Computed properties of HfHgGa2 (P4/mmm)

This crystal was derived from HfZnGa2 (P4/mmm) by replacing Zn by Hg.

The geometry is from PBEsol (GPAW, 550 eV cutoff) under symmetry constraints. Values from the hybrid HSE06 (VASP), the machine-learned potential MACE-MPA-0 and r2SCAN (VASP) follow a separate relaxation.

Computing times, on virtual CPUs of a shared Intel Xeon server
Method | k-points | One run
PBEsol (GPAW) | 10×10×10 | 94 s on 2 CPUs
r2SCAN (VASP) | 10×10×10 | not given
MS-PBEl (VASP) | 10×10×10 | not given
HSEsol (VASP) | 8×8×8 | not given
HSE06 (VASP) | 8×8×8 | not given
MACE-MPA-0 | n/a | under 1 s on 1 CPU
One run is the wall time to compute the 4-atom cell from scratch, at fixed geometry with those k-points, plus any analysis of its bands, orbitals and charges, which differs between methods. HSEsol (VASP) takes its exact exchange from every second k-point along each axis. HSE06 (VASP) takes its exact exchange from every second k-point along each axis.

The Fermi velocity is from interpolated bands, which at times puts it 10 to 20% too low. HSE06 tends to make a metal's bands too wide and its moments too large, so a GGA is often nearer to measurement. The density of states is a broadened average over interpolated bands, and can be 20% or more from the value at the Fermi level itself.

Formation energy (eV/atom): PBEsol gives −0.322, HSE06 gives −0.276, MACE-MPA-0 gives −0.233, r2SCAN gives −0.230
Volume per atom (Å³): PBEsol gives 17.88, HSE06 gives 18.22, MACE-MPA-0 gives 18.46, r2SCAN gives 18.09
Bulk modulus (GPa): PBEsol gives 112, MACE-MPA-0 gives 99, r2SCAN gives 110
Density of states at E_F (states/eV per atom): PBEsol gives 0.34, HSE06 gives 0.28, r2SCAN gives 0.32
Shear modulus (GPa): PBEsol gives 44, MACE-MPA-0 gives 39, r2SCAN gives 41
Debye temperature from elasticity (K): PBEsol gives 243, MACE-MPA-0 gives 231, r2SCAN gives 235
Highest phonon at Γ (cm⁻¹): MACE-MPA-0 gives 166, r2SCAN gives 186
Mean Fermi velocity (10⁵ m/s): PBEsol gives 7.4, HSE06 gives 8.6, r2SCAN gives 7.7

It has no band gap in PBEsol. It has none in HSEsol or HSE06 either.

At 0 K, PBEsol in the program VASP finds no imaginary vibration at the zone centre.

{"space_group": "P4/mmm (No. 123)", "abc_angstrom": [4.235, 4.235, 3.988], "angles": [90, 90, 90], "sites": [["Hg", "1c", 0.5, 0.5, 0], ["Ga", "2e", 0, 0.5, 0.5], ["Hf", "1a", 0, 0, 0]]}